Tetragonal BaAgPS4 from first principles

The starting structure is a calculated one from the Alexandria database (agm005053683).

How was it computed?
We optimised the atoms and lattice with plane-wave HSE06 in VASP, keeping the symmetry. For comparison we relaxed it with r2SCAN (VASP) and the machine-learned potential SevenNet-0.

Computing times, on virtual CPUs of a shared Intel Xeon server
Method | k-points | One run
HSE06 (VASP) | 2×2×2 | not given
r2SCAN (VASP) | 5×5×5 | not given
MGGAC (VASP) | 5×5×5 | not given
mBJ (VASP) | 5×5×5 | not given
B3LYP (PySCF) | 3×3×3 | 32 min on 1 CPU
HSE06+BSE (VASP) | 5×5×5 | not given
SevenNet-0 | n/a | under 1 s on 1 CPU
One run is the wall time to compute the 7-atom cell from scratch, at fixed geometry with those k-points, plus any analysis of its bands, orbitals and charges, which differs between methods. Semilocal runs correct the energies, forces and stresses of HSE06 (VASP) for a coarse k-mesh, and a single run's time leaves them out. The time of a method with +BSE in its name includes its semilocal bands and screening, but not the run whose gap it borrows.

A machine-learned potential finds that this structure, once disturbed, distorts and gains at least 54 meV per atom. The formation energy's elemental references include orthorhombic P and the S8 molecule. Optical values are for the mean permittivity over polarisations, from direct transitions, broadened by 0.1 eV or more, and lack excitons, local fields and phonons. They have a k-mesh of their own (8×8×8), which can leave them a few per cent off. For HSE06 they come from its own bands, often on a coarser mesh. The onset of absorption is not the band gap. In tests on known crystals, it was typically 23% too low in PBEsol and 8% too low in r2SCAN, but 9% too high with the hybrid HSE06. The HSE06 k-mesh is coarse, which can put its gap about 0.1 eV off.

What does the calculation predict?
Property | Method and value
Band gap (eV) | HSE06 gives 3.63, r2SCAN gives 2.70
Formation energy (eV/atom) | HSE06 gives −0.894, r2SCAN gives −0.931, SevenNet-0 gives −0.817
Volume per atom (Å³) | HSE06 gives 29.97, r2SCAN gives 29.05, SevenNet-0 gives 29.56
Onset of strong absorption (10 per μm), in eV | HSE06 gives 4.20, r2SCAN gives 3.31

PBEsol+D3(BJ) in the program GPAW has no result, as it relaxes the parent to another structure. Excitons were added by the Bethe-Salpeter equation (HSE06+BSE, in VASP), on r2SCAN bands moved rigidly to the gap of HSE06. In tests, such excitons' binding energies lay 10 to 90% above those of published calculations. The ions are held still. In a polar crystal their screening weakens the real binding, at times severalfold if it is well under 1 eV. The equation's k-mesh and limited bands can put its refractive index 5% off, or 10% near the absorption edge. HSE06's gap is often 1 to 3 eV too narrow in a wide-gap crystal, and about 1 eV in a thin film, which puts the excitons too low by as much, and an index up to 15% too high. In HSE06+BSE, the lowest direct exciton's binding energy is 0.71 eV, the lowest bright exciton's energy is 3.02 eV and the mean refractive index at 589 nm is 2.32. The binding energy counts from the smallest direct gap, and that exciton is dark or weak.

What is known of its stability?
At 0 K, PBEsol in the program VASP finds it unstable, with imaginary vibration at the zone centre (down to 44i cm⁻¹).

Where are the atoms?
data_BaAgPS4
_symmetry_space_group_name_H-M 'I-4'
_symmetry_Int_Tables_number 82
_cell_length_a 7.035
_cell_length_b 7.035
_cell_length_c 8.477
_cell_angle_alpha 90
_cell_angle_beta 90
_cell_angle_gamma 90
loop_
_atom_site_label
_atom_site_fract_x
_atom_site_fract_y
_atom_site_fract_z
P1 0.5 0 0.25
S1 0.2929 0.1433 0.1305
Ag1 0 0 0
Ba1 0 0 0.5